Relaxed structures: PtAl3

Films of PtAl3 were cut with (010), (100) or (110) faces. Each has the bulk's composition, and bare surfaces. The in-plane lattice was held at the bulk's, and all atoms relaxed.

PtAl3 (Pnma), relaxed in r2SCAN:
{"group": "Pnma", "cell": {"a": 6.843, "b": 7.633, "c": 4.99}, "sites": [["Al", "4c", 0.0077, 0.25, 0.5632], ["Al", "8d", 0.1666, 0.5516, 0.845], ["Pt", "4c", 0.1281, 0.25, 0.0452]]}

PtAl3 (Pnma), relaxed in r2SCAN+rVV10:
{"group": "Pnma", "cell": {"a": 6.829, "b": 7.622, "c": 4.98}, "sites": [["Al", "4c", 0.007, 0.25, 0.5634], ["Al", "8d", 0.167, 0.5516, 0.8454], ["Pt", "4c", 0.1277, 0.25, 0.0453]]}

The (010) surface of PtAl3 (Pnma), 11.5 Å film, relaxed in r2SCAN:
24
Lattice="4.9895 0 0 0 6.8434 0 0 0 23.664" pbc="T T F"
Al 4.593 1.224 6.829
Al 2.892 4.646 6.829
Al 2.1 0.071 7.956
Pt 2.731 2.518 8.018
Al 0.395 3.493 7.956
Pt 4.754 5.939 8.018
Al 4.183 1.105 9.574
Al 3.301 4.526 9.574
Al 1.726 2.236 10.313
Al 0.768 5.657 10.313
Al 2.81 0.001 11.832
Pt 0.235 0.826 11.832
Al 4.674 3.423 11.832
Pt 2.26 4.248 11.832
Al 1.726 2.236 13.351
Al 0.768 5.657 13.351
Al 4.183 1.105 14.09
Al 3.301 4.526 14.09
Pt 2.731 2.518 15.646
Pt 4.754 5.939 15.646
Al 2.1 0.071 15.707
Al 0.395 3.493 15.707
Al 4.593 1.224 16.835
Al 2.892 4.646 16.835

The (010) surface of PtAl3 (Pnma), 11.5 Å film, relaxed in PBEsol:
24
Lattice="4.9777 0 0 0 6.829 0 0 0 23.664" pbc="T T F"
Al 4.581 1.234 6.796
Al 2.885 4.648 6.796
Al 2.083 0.084 7.976
Pt 2.74 2.523 8.014
Al 0.406 3.499 7.976
Pt 4.726 5.938 8.014
Al 4.208 1.124 9.566
Al 3.259 4.538 9.566
Al 1.749 2.204 10.312
Al 0.739 5.618 10.312
Pt 0.251 0.804 11.832
Al 4.64 3.375 11.832
Pt 2.238 4.218 11.832
Al 2.826 6.79 11.832
Al 1.749 2.204 13.352
Al 0.739 5.618 13.352
Al 4.208 1.124 14.098
Al 3.259 4.538 14.098
Al 2.083 0.084 15.688
Pt 2.74 2.523 15.65
Al 0.406 3.499 15.688
Pt 4.726 5.938 15.65
Al 4.581 1.234 16.867
Al 2.885 4.648 16.867

The (010) surface of PtAl3 (Pnma), 11.5 Å film, relaxed in r2SCAN+rVV10:
24
Lattice="4.9807 0 0 0 6.8282 0 0 0 23.664" pbc="T T F"
Al 4.588 1.223 6.826
Al 2.883 4.637 6.826
Al 2.098 0.071 7.972
Pt 2.727 2.515 8.022
Al 0.392 3.485 7.972
Pt 4.744 5.929 8.022
Al 4.183 1.108 9.575
Al 3.288 4.523 9.575
Al 1.729 2.225 10.315
Al 0.762 5.639 10.315
Pt 0.235 0.82 11.832
Al 4.664 3.408 11.832
Pt 2.255 4.234 11.832
Al 2.807 6.822 11.832
Al 1.729 2.225 13.349
Al 0.762 5.639 13.349
Al 4.183 1.108 14.089
Al 3.288 4.523 14.089
Pt 2.727 2.515 15.642
Pt 4.744 5.929 15.642
Al 2.098 0.071 15.692
Al 0.392 3.485 15.692
Al 4.588 1.223 16.838
Al 2.883 4.637 16.838

The (100) surface of PtAl3 (Pnma), 10.2 Å film, relaxed in r2SCAN:
24
Lattice="7.6326 0 0 0 4.9895 0 0 0 22.1495" pbc="T T F"
Al 1.908 2.321 6.664
Pt 1.908 4.855 6.85
Al 4.147 3.868 6.897
Al 7.302 3.868 6.897
Al 5.724 2.08 7.789
Al 0.411 0.892 8.609
Al 3.405 0.892 8.609
Pt 5.724 4.789 8.682
Al 4.191 3.303 10.001
Al 7.258 3.303 10.001
Pt 1.908 2.241 10.133
Al 1.908 4.684 10.926
Al 5.724 0.305 11.224
Pt 5.724 2.748 12.017
Al 0.374 1.687 12.148
Al 3.442 1.687 12.148
Pt 1.908 0.2 13.468
Al 4.228 4.098 13.541
Al 7.221 4.098 13.541
Al 1.908 2.909 14.361
Pt 5.724 0.134 15.3
Al 0.331 1.121 15.253
Al 3.486 1.121 15.253
Al 5.724 2.668 15.486

The (100) surface of PtAl3 (Pnma), 10.2 Å film, relaxed in r2SCAN+rVV10:
24
Lattice="7.6217 0 0 0 4.9807 0 0 0 22.1495" pbc="T T F"
Al 1.905 2.321 6.708
Al 4.158 3.88 6.867
Al 7.275 3.88 6.867
Pt 1.905 4.844 6.866
Al 5.716 2.075 7.78
Al 0.413 0.869 8.633
Al 3.398 0.869 8.633
Pt 5.716 4.78 8.686
Al 4.186 3.282 9.987
Al 7.247 3.282 9.987
Pt 1.905 2.232 10.145
Al 1.905 4.671 10.934
Al 5.716 0.31 11.216
Pt 5.716 2.749 12.005
Al 0.375 1.699 12.162
Al 3.436 1.699 12.162
Pt 1.905 0.201 13.464
Al 4.224 4.112 13.517
Al 7.209 4.112 13.517
Al 1.905 2.906 14.369
Pt 5.716 0.136 15.283
Al 0.347 1.1 15.282
Al 3.464 1.1 15.282
Al 5.716 2.66 15.442

The (110) surface of PtAl3 (Pnma), 7.6 Å film, relaxed in r2SCAN:
24
Lattice="4.9895 0 0 0 10.2513 0 0 0 19.4316" pbc="T T F"
Pt 0.356 4.738 6.693
Al 1.668 6.831 6.709
Al 0.664 2.278 7.031
Al 2.89 4.104 7.047
Al 3.195 1.06 7.337
Al 0.303 9.549 7.314
Al 4.157 6.696 7.726
Pt 2.77 8.833 7.694
Al 0.849 4.633 9.072
Pt 2.24 2.549 9.208
Al 1.754 0.035 9.582
Al 4.677 1.915 9.718
Al 2.182 7.197 9.713
Al 4.249 9.078 9.849
Pt 4.735 6.563 10.224
Al 3.344 4.479 10.36
Pt 0.276 0.279 11.738
Al 1.663 2.416 11.706
Al 0.7 8.052 12.095
Al 2.797 9.815 12.117
Al 0.395 5.009 12.385
Al 3.159 6.834 12.401
Al 4.163 2.281 12.723
Pt 2.851 4.375 12.738

The (110) surface of PtAl3 (Pnma), 7.6 Å film, relaxed in PBEsol:
24
Lattice="4.9777 0 0 0 10.2436 0 0 0 19.4316" pbc="T T F"
Pt 0.376 4.736 6.705
Al 1.68 6.83 6.683
Al 0.64 2.274 7.033
Al 2.905 4.103 7.083
Al 3.171 1.057 7.315
Al 0.31 9.532 7.306
Al 4.169 6.698 7.732
Pt 2.772 8.824 7.692
Al 0.813 4.613 9.096
Pt 2.22 2.537 9.198
Al 1.762 0.03 9.586
Al 4.644 1.904 9.732
Al 2.155 7.201 9.699
Al 4.251 9.076 9.846
Pt 4.709 6.569 10.233
Al 3.302 4.492 10.336
Pt 0.284 0.281 11.74
Al 1.68 2.407 11.7
Al 0.682 8.048 12.117
Al 2.799 9.817 12.126
Al 0.416 5.002 12.349
Al 3.129 6.831 12.399
Al 4.169 2.275 12.749
Pt 2.865 4.369 12.727

The (110) surface of PtAl3 (Pnma), 7.6 Å film, relaxed in r2SCAN+rVV10:
24
Lattice="4.9807 0 0 0 10.233 0 0 0 19.4316" pbc="T T F"
Pt 0.358 4.731 6.696
Al 1.672 6.819 6.696
Al 0.657 2.272 7.025
Al 2.888 4.092 7.047
Al 3.182 1.055 7.331
Al 0.304 9.534 7.313
Al 4.155 6.683 7.735
Pt 2.766 8.812 7.699
Al 0.843 4.624 9.074
Pt 2.234 2.545 9.202
Al 1.754 0.035 9.583
Al 4.665 1.911 9.716
Al 2.174 7.185 9.716
Al 4.244 9.061 9.848
Pt 4.724 6.552 10.23
Al 3.334 4.472 10.357
Pt 0.276 0.284 11.732
Al 1.665 2.413 11.696
Al 0.692 8.041 12.1
Al 2.794 9.795 12.118
Al 0.398 5.004 12.385
Al 3.148 6.824 12.407
Al 4.162 2.277 12.736
Pt 2.848 4.365 12.736
